Relaxed structures: Sn3PtS4Se4

One point defect at a time was put into Sn3PtS4Se4: S vacancy (site 2 of 4); Se vacancy (site 1 of 4); Se-on-Sn antisite (site 2 of 3). The perfect cell has 24 atoms. Its lattice was held, and the atoms relaxed.

Sn3PtS4Se4 (P1), relaxed in r2SCAN+D3(BJ):
24
Lattice="1.6423 -3.7134 -6.202 1.6423 3.7134 -6.202 10.7541 -1.8567 6.0086" pbc="T T T"
Sn 4.125 0 -9.897
S 2.504 -1.857 -9.121
S 2.504 1.856 -9.121
S 4.805 0 -7.435
Pt 3.344 -1.857 -6.867
Pt 3.344 1.856 -6.867
Sn 9.457 0.001 -6.508
Se 1.754 0 -6.298
Se 10.745 -1.856 -5.049
Se 7.373 0 -4.825
Se 4.247 -1.857 -4.519
Se 4.247 1.856 -4.519
Sn 2.483 0 -3.695
Sn 8.642 -1.856 -3.36
Sn 8.642 1.857 -3.36
S 9.763 -3.713 -1.969
S 9.763 0 -1.969
S 6.678 -1.856 -1.695
S 6.678 1.857 -1.695
S 3.163 0 -1.233
Sn 7.815 0.001 -0.306
Se 0.111 0 -0.096
Se 9.103 -1.856 1.153
Se 5.731 0 1.377

Sn3PtS4Se4 (P1), relaxed in rVV10:
24
Lattice="1.682 -3.8033 -6.3532 1.682 3.8033 -6.3532 10.511 -1.9016 6.0218" pbc="T T T"
Sn 4.169 -0.001 -10.148
S 2.516 -1.902 -9.344
S 2.516 1.901 -9.344
S 4.857 -0.001 -7.631
Pt 3.373 -1.902 -7.048
Pt 3.373 1.901 -7.048
Sn 9.36 0.001 -6.756
Se 1.751 -0.001 -6.472
Se 10.686 -1.901 -5.265
Se 7.23 0 -5.026
Se 4.289 -1.902 -4.651
Se 4.289 1.901 -4.651
Sn 2.487 -0.001 -3.795
Sn 8.533 -1.901 -3.523
Sn 8.533 1.902 -3.523
S 9.668 -3.803 -2.099
S 9.668 0.001 -2.099
S 6.517 -1.901 -1.825
S 6.517 1.903 -1.825
S 3.175 -0.001 -1.278
Sn 7.678 0.001 -0.403
Se 0.069 -0.001 -0.119
Se 9.004 -1.901 1.088
Se 5.548 0 1.327

A neutral S vacancy (site 2 of 4) in Sn3PtS4Se4 (P1), 24-atom cell, relaxed in r2SCAN+D3(BJ):
23
Lattice="1.6423 -3.7134 -6.202 1.6423 3.7134 -6.202 10.7541 -1.8567 6.0086" pbc="T T T"
Sn 3.998 0.002 -10.024
S 2.559 -1.807 -9.018
S 2.558 1.813 -9.019
Pt 3.302 -1.905 -6.783
Pt 3.3 1.912 -6.783
Sn 9.491 -0.001 -6.551
Se 1.835 0.002 -6.237
Se 10.769 -1.856 -5.08
Se 7.375 0.005 -4.897
Se 4.24 -1.892 -4.483
Se 4.241 1.897 -4.484
Sn 2.527 0.003 -3.634
Sn 8.636 -1.86 -3.41
Sn 8.651 1.856 -3.407
S 9.782 -3.712 -2.019
S 9.776 -0.006 -2.026
S 6.697 -1.858 -1.726
S 6.703 1.854 -1.73
S 3.139 0.003 -1.176
Sn 7.847 -0.003 -0.346
Se 12.265 1.852 -0.262
Se 9.126 -1.86 1.129
Se 5.746 -0.009 1.318

A neutral S vacancy (site 2 of 4) in Sn3PtS4Se4 (P1), 24-atom cell, relaxed in rVV10:
23
Lattice="1.682 -3.8033 -6.3532 1.682 3.8033 -6.3532 10.511 -1.9016 6.0218" pbc="T T T"
Sn 4.044 0.003 -10.208
S 2.565 -1.858 -9.202
S 2.566 1.867 -9.201
Pt 3.309 -1.975 -6.935
Pt 3.307 1.988 -6.932
Sn 9.421 -0.001 -6.832
Se 13.603 -1.9 -6.665
Se 1.837 0.005 -6.387
Se 10.755 -1.903 -5.335
Se 7.238 0.011 -5.152
Se 4.281 -1.938 -4.604
Se 4.287 1.946 -4.602
Sn 2.53 0.003 -3.72
Sn 8.514 -1.905 -3.6
Sn 8.556 1.899 -3.604
S 9.706 -3.801 -2.186
S 9.703 -0.012 -2.198
S 6.551 -1.9 -1.878
S 6.566 1.891 -1.885
S 3.109 0.005 -1.183
Sn 7.746 -0.007 -0.474
Se 9.05 -1.909 1.052
Se 5.584 -0.019 1.22

A neutral Se vacancy (site 1 of 4) in Sn3PtS4Se4 (P1), 24-atom cell, relaxed in r2SCAN+D3(BJ):
23
Lattice="1.6423 -3.7134 -6.202 1.6423 3.7134 -6.202 10.7541 -1.8567 6.0086" pbc="T T T"
Sn 4.115 -0.001 -9.894
S 2.467 -1.847 -9.128
S 2.469 1.848 -9.121
S 4.787 0.001 -7.436
Pt 3.319 -1.855 -6.867
Pt 3.323 1.855 -6.864
Se 1.731 0.001 -6.302
Se 7.453 -0.033 -4.81
Se 4.224 -1.849 -4.528
Se 4.232 1.848 -4.519
Sn 2.446 0.001 -3.696
Sn 9.288 -1.857 -3.413
Sn 8.658 1.857 -3.312
S 6.769 -1.856 -2.038
S 9.718 0.17 -1.65
S 6.591 1.857 -1.708
S 9.718 -3.885 -1.649
S 3.139 0 -1.239
Sn 7.583 -3.56 -0.457
Sn 7.583 -0.152 -0.457
Se 0.101 -0.001 -0.087
Se 9.049 -1.855 1.154
Se 5.809 0.03 1.391

A neutral Se vacancy (site 1 of 4) in Sn3PtS4Se4 (P1), 24-atom cell, relaxed in rVV10:
23
Lattice="1.682 -3.8033 -6.3532 1.682 3.8033 -6.3532 10.511 -1.9016 6.0218" pbc="T T T"
Sn 4.164 0 -10.162
S 2.48 1.89 -9.36
S 4.848 0.002 -7.653
Pt 3.355 -1.899 -7.067
Pt 3.363 1.901 -7.062
Sn 9.101 0.153 -6.904
Se 1.739 0.003 -6.497
Se 7.326 -3.744 -4.981
Se 7.328 -0.065 -4.979
Se 4.269 -1.891 -4.681
Se 4.286 1.892 -4.666
Sn 2.45 0.003 -3.813
Sn 9.251 -1.902 -3.529
Sn 8.548 1.9 -3.466
S 12.989 -3.788 -3.349
S 6.595 -1.903 -2.152
S 6.416 1.9 -1.839
S 9.611 -3.993 -1.738
S 9.611 0.186 -1.736
S 3.157 0.001 -1.304
Sn 7.417 -0.156 -0.552
Se 0.074 -0.001 -0.13
Se 8.939 -1.901 1.099

A neutral Se-on-Sn antisite (site 2 of 3) in Sn3PtS4Se4 (P1), 24-atom cell, relaxed in r2SCAN+D3(BJ):
24
Lattice="1.6423 -3.7134 -6.202 1.6423 3.7134 -6.202 10.7541 -1.8567 6.0086" pbc="T T T"
Sn 4.146 0 -9.926
S 2.515 -1.857 -9.161
S 2.522 1.854 -9.147
S 4.818 -0.003 -7.463
Pt 3.353 -1.857 -6.899
Pt 3.36 1.855 -6.894
Se 9.478 0.001 -6.409
Se 1.766 0 -6.327
Se 10.714 -1.823 -5.043
Se 7.415 0.001 -4.841
Se 4.267 -1.853 -4.555
Se 4.267 1.851 -4.545
Sn 2.5 -0.002 -3.725
Sn 8.614 -1.871 -3.292
Sn 8.615 1.874 -3.292
S 9.797 -3.712 -1.964
S 9.737 0.001 -1.937
S 6.645 -1.846 -1.67
S 6.646 1.849 -1.669
S 3.178 0 -1.262
Sn 7.754 0.001 -0.31
Se 0.126 -0.003 -0.121
Se 9.071 -1.887 1.159
Se 5.718 0.001 1.419

A neutral Se-on-Sn antisite (site 2 of 3) in Sn3PtS4Se4 (P1), 24-atom cell, relaxed in rVV10:
24
Lattice="1.682 -3.8033 -6.3532 1.682 3.8033 -6.3532 10.511 -1.9016 6.0218" pbc="T T T"
Sn 4.193 0 -10.184
S 2.528 -1.901 -9.397
S 2.537 1.898 -9.375
S 4.872 -0.003 -7.667
Pt 3.384 -1.902 -7.09
Pt 3.393 1.899 -7.083
Se 9.393 0 -6.629
Se 1.765 -0.001 -6.511
Se 10.655 -1.87 -5.249
Se 7.273 0.002 -5.042
Se 4.313 -1.894 -4.697
Se 4.313 1.892 -4.684
Sn 2.504 -0.003 -3.833
Sn 8.495 -1.918 -3.442
Sn 8.496 1.92 -3.442
S 9.707 -3.803 -2.096
S 9.638 0.001 -2.061
S 6.479 -1.886 -1.793
S 6.481 1.89 -1.79
S 3.192 0 -1.315
Sn 7.608 0.001 -0.405
Se 0.087 -0.002 -0.151
Se 8.973 -1.93 1.104
Se 5.53 0.001 1.377
